Magnetic moments of Hf9Mo3CrAs (P63/mmc)

The starting structure is that of Hf9Mo4As (P63/mmc), with the Mo on one of its sites replaced by Cr.

Method
VASP relaxed the atoms and the lattice in PBE, with PBE PAW potentials (Cr_pv, As, Mo_pv, Hf_pv), a 520 eV cutoff, Gaussian smearing of 0.1 eV and 4×4×3 k-points along the computed cell's own vectors. The spins are collinear and spin–orbit coupling is left out, so no moment has an orbital part. An atom's moment is the part within a sphere round it, so the atoms' moments needn't add up to the cell's.

Computing times, on virtual CPUs of a shared server
Method | k-points | Work | Runs | Total CPU time
PBE (VASP) | 4×4×3 | 1 cell of 28 atoms, relaxed | 3 | 3.2 h
A total includes any relaxation, mostly from another method's geometry, and further runs for band edges, spin states, other properties or references, whose cells and meshes can differ.

The PBE formation energy is against the pure elements, each relaxed by the same method, and has no fitted corrections. In a test on known compounds, such values lay typically 0.05 eV per atom from measured enthalpies, and over 0.18 in one case of ten. It doesn't show whether the crystal is stable against other compounds.

Structure
The crystal is hexagonal, P63/mmc (No. 194), with a = 8.629 Å, c = 8.616 Å. These and the sites are of the conventional cell, and the computed one has 28 atoms.

Element | Site | Position | Spin moment in PBE (μB)
Cr | 2a | 0, 0, 0 | 0.00
As | 2c | 1/3, 2/3, 1/4 | 0.00
Mo | 6h | 0.2143, 0.1072, 1/4 | 0.00
Hf | 12k | 0.1936, 0.3872, 0.0450 | 0.00
Hf | 6h | 0.5404, 0.0809, 1/4 | 0.00

Results
Property | Method and value
Net spin moment of the 28-atom cell | PBE gives 0.00 μB
Formation energy | PBE gives −0.246 eV/atom
Volume | PBE gives 19.85 Å³ per atom

In PBE the state given has no atom with a moment of 0.1 μB or more, and no gap or one of under 0.1 eV. Its spins started with sizes of 3 μB on Cr. The crystal was first relaxed from a start with parallel spins, and one other pattern of signs was then tried at that geometry. That ended with much the same moments as the first. An order that wasn't tried may lie lower. The relaxation kept the symmetry of the atoms and their starting spins. Any distortions of under 0.02 Å were then averaged out.